Relaxed structures: Ti3Nb

Films of Ti3Nb with (100) faces were cut to different thicknesses. Each has the bulk's composition, and bare surfaces. The in-plane lattice was held at the bulk's, and all atoms relaxed.

The (100) surface of Ti3Nb (I4/mmm), 4.0 Å film, relaxed in PBE (Quantum ESPRESSO):
8
Lattice="8.8439 0 0 0 3.9844 0 0 0 14.9909" pbc="T T F"
Ti 0 1.992 6.53
Ti 2.284 0 6.589
Ti 6.56 0 6.589
Nb 4.422 1.992 6.693
Nb 0 0 8.298
Ti 2.138 1.992 8.402
Ti 6.706 1.992 8.402
Ti 4.422 0 8.461

The (100) surface of Ti3Nb (I4/mmm), 6.0 Å film, relaxed in PBE (Quantum ESPRESSO):
12
Lattice="8.8439 0 0 0 3.9844 0 0 0 16.9818" pbc="T T F"
Ti 2.284 0 6.606
Ti 6.56 0 6.606
Ti 0 1.992 6.653
Nb 4.422 1.992 6.653
Nb 0 0 8.491
Ti 4.422 0 8.491
Ti 2.227 1.992 8.491
Ti 6.617 1.992 8.491
Ti 0 1.992 10.329
Nb 4.422 1.992 10.329
Ti 2.284 0 10.376
Ti 6.56 0 10.376

The (100) surface of Ti3Nb (I4/mmm), 8.0 Å film, relaxed in PBE (Quantum ESPRESSO):
16
Lattice="8.8439 0 0 0 3.9844 0 0 0 18.9726" pbc="T T F"
Ti 2.304 0 6.603
Ti 6.54 0 6.603
Ti 0 1.992 6.597
Nb 4.422 1.992 6.69
Nb 0 0 8.398
Ti 2.248 1.992 8.485
Ti 6.596 1.992 8.485
Ti 4.422 0 8.585
Ti 0 1.992 10.388
Ti 2.174 0 10.487
Ti 6.669 0 10.487
Nb 4.422 1.992 10.575
Nb 0 0 12.282
Ti 4.422 0 12.376
Ti 2.118 1.992 12.37
Ti 6.726 1.992 12.37
